Computed properties of Sc4InGa2N7 (I4mm)

The starting structure is that of ScN (Fm-3m), with 2/7 of the Sc replaced by Ga and 1/7 of the Sc replaced by In in one ordered arrangement.

Structure relaxed by r2SCAN in the program VASP. Relaxed separately: the machine-learned potential PET-OMAD-S.

Computing times, on virtual CPUs of a shared Intel Xeon server
Method | k-points | One run
r2SCAN (VASP) | 8×8×8 | 3.6 min on 8 CPUs
LAK (VASP) | 8×8×8 | 19 min on 6 CPUs
TASK (VASP) | 8×8×8 | 14 min on 6 CPUs
HSE06 (VASP) | 4×4×4 | 48 min on 16 CPUs
PET-OMAD-S | n/a | under 1 s on 1 CPU
One run is the wall time to compute the 14-atom cell from scratch, at fixed geometry with those k-points, plus any analysis of its bands, orbitals and charges, which differs between methods. Semilocal runs correct the energies, forces and stresses of HSE06 (VASP) for a coarse k-mesh, and a single run's time leaves them out.

Formation energy (eV/atom): r2SCAN gives −1.258, PET-OMAD-S gives −1.171

At 0 K, PET-OMAD-S finds it unstable, with imaginary vibration at the zone centre (down to 43i cm⁻¹).

data_Sc4InGa2N7
_symmetry_space_group_name_H-M 'I4mm'
_symmetry_Int_Tables_number 107
_cell_length_a 3.175
_cell_length_b 3.175
_cell_length_c 31.006
_cell_angle_alpha 90
_cell_angle_beta 90
_cell_angle_gamma 90
loop_
_atom_site_label
_atom_site_fract_x
_atom_site_fract_y
_atom_site_fract_z
N1 0 0 0.0722
N2 0 0 0.6409
N3 0 0 0.2146
N4 0 0 0.7839
N5 0 0 0.3532
N6 0 0 0.9309
N7 0 0 0.5027
Sc1 0 0 0.0035
Sc2 0 0 0.1414
Sc3 0 0 0.7153
Sc4 0 0 0.43
Ga1 0 0 0.5725
Ga2 0 0 0.2837
In1 0 0 0.8552

Sc has 6 N at 2.13 to 2.38 Å; In has 6 N at 2.21 to 2.35 Å; Ga has 6 N at 2.12 to 2.25 Å.